Relaxed structures: Zr2MoRh

Films of Zr2MoRh with (110) faces were cut to different thicknesses. Each has the bulk's composition, and bare surfaces. The in-plane lattice was held at the bulk's, and all atoms relaxed.

The (110) surface of Zr2MoRh (Fm-3m), 4.6 Å film, relaxed in r2SCAN (VASP):
8
Lattice="4.6593 0 0 0 6.5892 0 0 0 15.3059" pbc="T T F"
Zr 0 1.626 6.536
Zr 0 4.964 6.536
Mo 2.33 3.295 6.609
Rh 2.33 0 6.69
Rh 0 3.295 8.616
Mo 0 0 8.697
Zr 2.33 1.669 8.77
Zr 2.33 4.92 8.77

The (110) surface of Zr2MoRh (Fm-3m), 4.6 Å film, relaxed in PBEsol (GPAW):
8
Lattice="4.6136 0 0 0 6.5246 0 0 0 15.3059" pbc="T T F"
Zr 0 1.614 6.54
Zr 0 4.911 6.54
Mo 2.307 3.262 6.633
Rh 2.307 0 6.683
Rh 0 3.262 8.623
Mo 0 0 8.673
Zr 2.307 1.648 8.766
Zr 2.307 4.876 8.766

The (110) surface of Zr2MoRh (Fm-3m), 6.9 Å film, relaxed in r2SCAN (VASP):
12
Lattice="4.6593 0 0 0 6.5892 0 0 0 17.6118" pbc="T T F"
Zr 0 1.642 6.497
Mo 2.33 3.295 6.519
Zr 0 4.947 6.497
Rh 2.33 0 6.657
Mo 0 0 8.806
Zr 2.33 1.658 8.806
Rh 0 3.295 8.806
Zr 2.33 4.932 8.806
Rh 2.33 0 10.955
Zr 0 1.642 11.115
Mo 2.33 3.295 11.093
Zr 0 4.947 11.115

The (110) surface of Zr2MoRh (Fm-3m), 6.9 Å film, relaxed in PBEsol (GPAW):
12
Lattice="4.6136 0 0 0 6.5246 0 0 0 17.6118" pbc="T T F"
Zr 0 1.628 6.513
Zr 0 4.896 6.513
Mo 2.307 3.262 6.554
Rh 2.307 0 6.662
Mo 0 0 8.806
Zr 2.307 1.643 8.806
Rh 0 3.262 8.806
Zr 2.307 4.881 8.806
Rh 2.307 0 10.95
Zr 0 1.628 11.099
Mo 2.307 3.262 11.058
Zr 0 4.896 11.099

The (110) surface of Zr2MoRh (Fm-3m), 9.2 Å film, relaxed in r2SCAN (VASP):
16
Lattice="4.6593 0 0 0 6.5892 0 0 0 19.9177" pbc="T T F"
Zr 0 1.644 6.502
Mo 2.33 3.295 6.53
Zr 0 4.945 6.502
Rh 2.33 0 6.623
Mo 0 0 8.756
Zr 2.33 1.655 8.78
Rh 0 3.295 8.775
Zr 2.33 4.934 8.78
Rh 2.33 0 11.143
Zr 0 1.639 11.137
Zr 0 4.95 11.137
Mo 2.33 3.295 11.162
Rh 0 3.295 13.295
Mo 0 0 13.388
Zr 2.33 1.65 13.416
Zr 2.33 4.939 13.416

The (110) surface of Zr2MoRh (Fm-3m), 9.2 Å film, relaxed in PBEsol (GPAW):
16
Lattice="4.6136 0 0 0 6.5246 0 0 0 19.9177" pbc="T T F"
Zr 0 1.631 6.529
Zr 0 4.894 6.529
Rh 2.307 0 6.64
Mo 2.307 3.262 6.581
Mo 0 0 8.76
Zr 2.307 1.638 8.793
Rh 0 3.262 8.789
Zr 2.307 4.886 8.793
Rh 2.307 0 11.129
Zr 0 1.624 11.125
Zr 0 4.901 11.125
Mo 2.307 3.262 11.158
Mo 0 0 13.336
Rh 0 3.262 13.278
Zr 2.307 1.632 13.388
Zr 2.307 4.893 13.388
